Relaxed structures: Ge3N4

In Ge3N4, one Ge atom in 12 was replaced by Sc or Ta. All runs used one cell of 28 atoms, in which the atoms and the lattice relaxed.

Ge3N4 (P63/m), relaxed in r2SCAN+D3(BJ):
{"group": "P6_3/m", "cell": {"a": 8.023, "c": 3.074}, "sites": [["Ge", "6h", 0.1708, 0.7645, 0.75], ["N", "2d", "1/3", "2/3", 0.75], ["N", "6h", 0.0273, 0.6968, 0.25]]}

Sc substituting for Ge in Ge3N4 (P63/m), 1 in 12, spin-polarized, relaxed in r2SCAN:
28
Lattice="0 0 6.2029 8.115 0.0658 0 -4.0004 7.0408 0" pbc="T T T"
N 5.614 0.317 0.775
N 1.59 2.112 0.775
Sc -0.274 2.892 0.775
N 5.257 4.73 0.775
N 0.081 4.92 0.775
Ge 1.801 5.533 0.775
Ge -1.451 5.917 0.775
Ge 2.383 1.672 2.327
Ge 4.358 4.222 2.327
N 2.656 4.976 2.321
Ge 5.543 1.242 2.371
N -1.156 2.27 2.434
N 4.09 2.39 2.357
N -1.486 6.858 2.353
N 5.414 0.169 3.877
N 1.515 2.189 3.877
Ge -0.25 2.788 3.877
N 0.025 4.661 3.877
N 5.195 4.78 3.877
Ge 1.742 5.395 3.877
Ge -1.434 5.827 3.877
N -1.156 2.27 5.319
Ge 5.543 1.242 5.383
Ge 2.383 1.672 5.426
N 4.09 2.39 5.396
Ge 4.358 4.222 5.427
N 2.656 4.976 5.433
N -1.486 6.858 5.4

Sc substituting for Ge in Ge3N4 (P63/m), 1 in 12, spin-polarized, relaxed in PBEsol:
28
Lattice="0 0 6.2161 8.0939 0.0766 0 -3.9807 7.0507 0" pbc="T T T"
N 5.614 0.31 0.777
N 1.552 2.154 0.777
Sc -0.322 2.948 0.777
N 5.3 4.707 0.777
N 0.094 4.933 0.777
Ge 1.806 5.524 0.777
Ge -1.416 5.941 0.777
Ge 2.362 1.699 2.329
Ge 4.378 4.223 2.332
N 2.676 4.981 2.324
Ge 5.524 1.23 2.377
N -1.155 2.265 2.437
N 4.081 2.393 2.36
N -1.496 6.892 2.355
N 5.388 0.154 3.885
N 1.509 2.23 3.885
Ge -0.262 2.815 3.885
N 0.028 4.677 3.885
N 5.215 4.783 3.885
Ge 1.754 5.383 3.885
Ge -1.413 5.859 3.885
N -1.155 2.265 5.333
Ge 5.524 1.23 5.393
Ge 2.362 1.699 5.441
N 4.081 2.393 5.41
Ge 4.378 4.223 5.438
N 2.676 4.981 5.446
N -1.496 6.892 5.415

Sc substituting for Ge in Ge3N4 (P63/m), 1 in 12, spin-polarized, relaxed in r2SCAN+D3(BJ):
28
Lattice="0 0 6.1907 8.0869 0.0722 0 -3.9808 7.0206 0" pbc="T T T"
N 5.599 0.315 0.774
N 1.58 2.123 0.774
Sc -0.286 2.896 0.774
N 5.255 4.713 0.774
N 0.086 4.913 0.774
Ge 1.804 5.515 0.774
Ge -1.442 5.909 0.774
Ge 2.373 1.678 2.322
Ge 4.355 4.211 2.323
N 2.656 4.963 2.316
N -1.484 6.848 2.348
Ge 5.524 1.235 2.366
N -1.15 2.256 2.431
N 4.079 2.385 2.351
N 5.39 0.165 3.869
N 1.513 2.197 3.869
Ge -0.25 2.784 3.869
N 0.027 4.651 3.869
N 5.187 4.77 3.869
Ge 1.743 5.376 3.869
Ge -1.425 5.819 3.869
N -1.15 2.256 5.307
Ge 5.524 1.235 5.372
Ge 2.373 1.678 5.417
N 4.079 2.385 5.387
Ge 4.355 4.211 5.416
N 2.656 4.963 5.422
N -1.484 6.848 5.39

Ta substituting for Ge in Ge3N4 (P63/m), 1 in 12, spin-polarized, relaxed in r2SCAN:
28
Lattice="0 0 6.2524 7.9973 0.0236 0 -3.9787 7.068 0" pbc="T T T"
N 5.57 0.272 0.782
N 1.422 2.071 0.782
Ta -0.391 2.953 0.782
N 5.244 4.592 0.782
N 0.033 4.88 0.782
Ge 1.755 5.499 0.782
Ge -1.451 5.937 0.782
Ge 2.304 1.653 2.347
N 3.999 2.351 2.343
Ge 4.29 4.166 2.345
N 2.62 4.972 2.334
Ge 5.434 1.212 2.372
N -1.532 6.878 2.367
N -1.135 2.333 2.459
N 5.414 0.172 3.908
N 1.472 2.181 3.908
Ge -0.22 2.9 3.908
N 0.027 4.723 3.908
N 5.125 4.702 3.908
Ge 1.734 5.418 3.908
Ge -1.436 5.852 3.908
Ge 5.434 1.212 5.443
N -1.135 2.333 5.357
N -1.532 6.878 5.448
Ge 2.304 1.653 5.469
N 3.999 2.351 5.472
Ge 4.29 4.166 5.47
N 2.62 4.972 5.482

Ta substituting for Ge in Ge3N4 (P63/m), 1 in 12, spin-polarized, relaxed in PBEsol:
28
Lattice="0 0 6.2739 7.9906 0.0431 0 -3.9581 7.0838 0" pbc="T T T"
N 5.564 0.269 0.784
N 1.395 2.151 0.784
Ta -0.406 2.994 0.784
N 5.323 4.565 0.784
N 0.07 4.891 0.784
Ge 1.801 5.513 0.784
Ge -1.422 5.967 0.784
N 2.659 4.99 2.341
Ge 5.41 1.2 2.379
Ge 2.285 1.688 2.358
N -1.153 2.34 2.438
N 3.992 2.364 2.35
Ge 4.33 4.176 2.353
N -1.533 6.919 2.368
N 5.418 0.167 3.921
N 1.445 2.208 3.921
Ge -0.257 2.928 3.921
N 0.035 4.748 3.921
N 5.17 4.706 3.921
Ge 1.763 5.419 3.921
Ge -1.423 5.897 3.921
N -1.153 2.34 5.404
Ge 5.41 1.2 5.463
Ge 2.285 1.688 5.485
N 3.992 2.364 5.492
Ge 4.33 4.176 5.489
N 2.659 4.99 5.501
N -1.533 6.919 5.474

Ta substituting for Ge in Ge3N4 (P63/m), 1 in 12, spin-polarized, relaxed in r2SCAN+D3(BJ):
28
Lattice="0 0 6.2395 7.9656 0.0275 0 -3.9594 7.0516 0" pbc="T T T"
N 5.555 0.27 0.78
N 1.406 2.078 0.78
Ta -0.41 2.957 0.78
N 5.245 4.568 0.78
N 0.039 4.877 0.78
Ge 1.758 5.486 0.78
Ge -1.442 5.931 0.78
Ge 2.288 1.657 2.34
N 3.982 2.344 2.337
Ge 4.284 4.153 2.341
N 2.622 4.962 2.328
Ge 5.412 1.206 2.368
N -1.535 6.867 2.362
N -1.134 2.326 2.458
N 5.39 0.168 3.9
N 1.468 2.187 3.9
Ge -0.221 2.899 3.9
N 0.031 4.716 3.9
N 5.115 4.689 3.9
Ge 1.738 5.403 3.9
Ge -1.427 5.845 3.9
N -1.134 2.326 5.341
Ge 5.412 1.206 5.432
N -1.535 6.867 5.437
Ge 2.288 1.657 5.46
N 3.982 2.344 5.462
Ge 4.284 4.153 5.459
N 2.622 4.962 5.471
